Relaxed structures: MnGa2O4

In MnGa2O4, every Mn atom was replaced by Cr or Cu. Each began in the structure of MnGa2O4, and the atoms and the lattice relaxed within its symmetry.

CuGa2O4 (Fd-3m), held on the lattice of MnGa2O4, spin-polarized, relaxed in PBE (Quantum ESPRESSO):
{"group": "Fd-3m", "origin": 2, "cell": {"a": 8.537}, "sites": [["Cu", "8b", 0.125, 0.125, 0.625], ["Ga", "16c", 0, 0, 0], ["O", "32e", 0.0121, 0.0121, 0.2379]]}
